ScHf4Ti (Amm2)

ScHf4Ti was derived from ScZr5 (P-62m) by replacing Zr by Ti, then replacing 80% of the Ti by Hf in an ordered pattern.

Method
We optimised the atoms and lattice with plane-wave r2SCAN, keeping the symmetry. For comparison we relaxed it with the hybrid HSE06 and PBEsol.

Computing times, on virtual CPUs of a shared AMD EPYC server
Method | k-points | One run
r2SCAN | 9×9×8 | 3 min on 1 CPU
PBEsol | 9×9×8 | 1.9 min on 1 CPU
r2SCAN+SOC | 9×9×8 | 1.7 min on 4 CPUs
HSE06 | 7×7×7 | 74 s on 8 CPUs
One run is the wall time to compute the 6-atom cell from scratch, at fixed geometry with those k-points, plus any analysis of its bands, orbitals and charges, which differs between methods.

HSE06 tends to make a metal's bands too wide and its moments too large, so a GGA is often nearer to measurement. The density of states is a broadened average over interpolated bands, and can be 20% or more from the value at the Fermi level itself.

Structure
The crystal is orthorhombic (Amm2). Its primitive cell in JSON:
{"lattice_angstrom": [[5.5021, 0.0, 0.0], [-2.751, 4.7622, 0.0], [0.0, 0.0, 4.967]], "species": ["Sc", "Hf", "Hf", "Hf", "Hf", "Ti"], "fractional": [[0.9927, 0.0, 0.0], [0.6675, 0.3251, 0.0], [0.3424, 0.6749, 0.0], [0.9997, 0.6611, 0.5], [0.3386, 0.3389, 0.5], [0.6591, 0.0, 0.5]]}

Properties
Formation energy (eV/atom): r2SCAN gives 0.012, HSE06 gives 0.012, PBEsol gives 0.008
Volume per atom (Å³): r2SCAN gives 21.69, HSE06 gives 22.02, PBEsol gives 20.91
Bulk modulus (GPa): HSE06 gives 101, PBEsol gives 103
Density of states within 0.4 eV of E_F (states/eV per atom): r2SCAN gives 0.83, HSE06 gives 0.56, PBEsol gives 0.93

It has no band gap in r2SCAN, and the states at the Fermi level are mainly Hf d and Ti d. It has none in HSE06 either.

Stability
At 0 K, r2SCAN finds no imaginary vibration at the zone centre, though the machine-learned potential PET-OMAD-S finds it unstable, with imaginary vibration in a supercell of 48 atoms (down to 59i cm⁻¹). Its r2SCAN energy of mixing from ScTi5 and ScHf5 in the P-62m structure is +17 meV/atom.